AgCu2Al2In2 (Amm2)

AgCu2Al2In2 was built from AgCu2Al4 (I4mm; itself made from Al by substitution) by replacing 50% of the Al by In in an ordered pattern.

We optimised the atoms and lattice with plane-wave r2SCAN in our DFT code, keeping the symmetry. For comparison we relaxed it with the hybrid HSE06 (our DFT code) and the machine-learned potential PET-OMat-S.

Computing times, on virtual CPUs of a shared AMD EPYC server
Method | k-points | One run
r2SCAN (our DFT code) | 9×9×9 | 4.1 min on 2 CPUs
r2SCAN (VASP) | 9×9×9 | not given
TM (VASP) | 9×9×9 | not given
r2SCAN+D4 (our DFT code) | 9×9×9 | 2.2 min on 2 CPUs
HSE12s (our DFT code) | 9×9×9 | 3 min on 16 CPUs
HSE06 (our DFT code) | 9×9×9 | 3.1 min on 16 CPUs
PET-OMat-S | n/a | under 1 s on 1 CPU
One run is the wall time to compute the 14-atom cell from scratch, at fixed geometry with those k-points, plus any analysis of its bands, orbitals and charges, which differs between methods.

A machine-learned potential finds that this structure, once disturbed, distorts and gains at least 76 meV per atom. HSE06 tends to make a metal's bands too wide and its moments too large, so a GGA is often nearer to measurement. The density of states is a broadened average over interpolated bands, and can be 20% or more from the value at the Fermi level itself.

The crystal is orthorhombic (Amm2). Its primitive cell in POSCAR format:
AgCu2Al2In2
1.0
-2.9093 2.9093 0
-2.932 -2.932 0
1.466 1.466 14.1893
In Al Cu Ag
4 4 4 2
Direct
0 0.9928 0.9857
0.5 0.3614 0.7229
0.5 0.7796 0.5591
0 0.575 0.15
0.5 0.4857 0.9714
0 0.8701 0.7403
0 0.2669 0.5339
0.5 0.0802 0.1604
0 0.4267 0.8535
0.5 0.9286 0.8572
0.5 0.2146 0.4291
0 0.7155 0.4309
0 0.1522 0.3043
0.5 0.6506 0.3012

At 0 K, PET-OMat-S finds it unstable, with imaginary vibration at the zone centre (down to 44i cm⁻¹). In r2SCAN it is unstable against its elements.

Formation energy (eV/atom): r2SCAN gives 0.103, HSE06 gives 0.072, PET-OMat-S gives 0.080
Volume per atom (Å³): r2SCAN gives 17.29, HSE06 gives 17.65, PET-OMat-S gives 17.82
Density of states within 0.4 eV of E_F (states/eV per atom): r2SCAN gives 0.35, HSE06 gives 0.31

It has no band gap in r2SCAN. It has none in HSE12s or HSE06 either.